RbCdIrBr6 (P312)

RbCdIrBr6 was modelled from RbCdIrCl6 (P312) by replacing Cl by Br.

Our DFT code relaxed the cell in HSE06, with our DFT code's soft PAW datasets, plane waves to 420 eV, Gaussian smearing of 0.02 eV, and energies, forces and stresses corrected to twice the k-points along each axis by r2SCAN's change. A copy was also relaxed with r2SCAN (our DFT code) and the machine-learned potential MACE-MPA-0+D3(BJ).

Computing times, on virtual CPUs of a shared AMD EPYC server
Method | k-points | One run
HSE06 (our DFT code) | 4×4×3 | 81 s on 2 CPUs
r2SCAN (our DFT code) | 5×5×4 | 71 s on 1 CPU
LAK (VASP) | 5×5×4 | not given
TM (VASP) | 5×5×4 | not given
HISS (our DFT code) | 3×3×2 | 89 s on 1 CPU
MACE-MPA-0+D3(BJ) | n/a | under 1 s on 1 CPU
One run is the wall time to compute the 9-atom cell from scratch, at fixed geometry with those k-points, plus any analysis of its bands, orbitals and charges, which differs between methods. Semilocal runs correct the energies, forces and stresses of HSE06 (our DFT code) and HISS (our DFT code) for a coarse k-mesh, and a single run's time leaves them out.

Spin-orbit coupling is left out of the properties listed below, though the crystal holds Ir. The formation energy's elemental references include the Br2 molecule.

Property | HSE06 | r2SCAN | MACE-MPA-0+D3(BJ)
Band gap (eV) | 3.41 | 2.32 | n/a
Formation energy (eV/atom) | −1.028 | −1.088 | −1.042
Volume per atom (Å³) | 35.37 | 34.87 | 34.62
Bulk modulus (GPa) | n/a | n/a | 15
Shear modulus (GPa) | n/a | n/a | 6

In HSE06 the gap is nearly direct. Local-orbital LDA in the program SIESTA disagrees on the volume per atom, giving 31.28 Å³. LDA in the program VASP disagrees on the volume per atom, giving 31.91 Å³.

At 0 K, HSE06 finds no imaginary vibration at the zone centre.

The crystal is trigonal (P312). Its primitive cell in POSCAR format:
RbCdIrBr6
1.0
6.911 0 0
-3.4555 5.9851 0
0 0 7.6955
Br Rb Cd Ir
6 1 1 1
Direct
0.3812 0.0329 0.688
0.9671 0.3483 0.688
0.6517 0.6188 0.688
0.9671 0.6188 0.312
0.6517 0.0329 0.312
0.3812 0.3483 0.312
0 0 0
0.3333 0.6667 0.5
0.6667 0.3333 0.5